Computed properties of BaCu2InS4 (I-42m)

This crystal was built from BaCu2GaS4 (I-42m) by replacing Ga by In.

Method
Structure relaxed by r2SCAN in our DFT code. Also run on that structure: the hybrid HSE12+SOC (our DFT code). Relaxed separately: PBEsol (our DFT code) and the machine-learned potential PET-OMAD-S.

Computing times, on virtual CPUs of a shared AMD EPYC server
Method | k-points | One run
r2SCAN (our DFT code) | 8×8×8 | 2 min on 1 CPU
PBEsol (our DFT code) | 8×8×8 | 74 s on 1 CPU
MS-PBEl (VASP) | 8×8×8 | not given
TPSS (VASP) | 8×8×8 | not given
HSE06 (our DFT code) | 7×7×7 | 65 s on 8 CPUs
HSE12+SOC (our DFT code) | 7×7×7 | 4.7 min on 16 CPUs
PET-OMAD-S | n/a | under 1 s on 1 CPU
One run is the wall time to compute the 8-atom cell from scratch, at fixed geometry with those k-points, plus any analysis of its bands, orbitals and charges, which differs between methods.

The formation energy's elemental references include the S8 molecule. HSE12+SOC tends to make a metal's bands too wide and its moments too large, so a GGA is often nearer to measurement. HSE12 is a refit of the screened hybrid HSE06, with more exact exchange. The density of states is a broadened average over interpolated bands, and can be 20% or more from the value at the Fermi level itself.

Structure
Tetragonal, I-42m (No. 121), with a = 6.541 Å, c = 8.337 Å
S 8i (0.209, 0.209, 0.313)
Cu 4d (0, 1/2, 1/4)
In 2b (0, 0, 1/2)
Ba 2a (0, 0, 0)

Stability
At 0 K, r2SCAN finds no imaginary vibration in a supercell of 64 atoms.

Properties
Property | r2SCAN | PBEsol | HSE12+SOC | PET-OMAD-S
Formation energy (eV/atom) | −0.958 | −0.803 | n/a | −0.795
Volume per atom (Å³) | 22.29 | 21.44 | n/a | 21.59
Bulk modulus (GPa) | n/a | 62 | n/a | 60
Density of states at E_F (states/eV per atom) | 0.42 | 0.39 | 0.34 | n/a
Shear modulus (GPa) | n/a | 22 | n/a | 22
Debye temperature from elasticity (K) | n/a | 255 | n/a | 254
Highest phonon at Γ (cm⁻¹) | n/a | 329 | n/a | 334

It has no band gap in r2SCAN, and the states at the Fermi level are mainly S p and Cu d. It has none in HSE06 or HSE12+SOC either.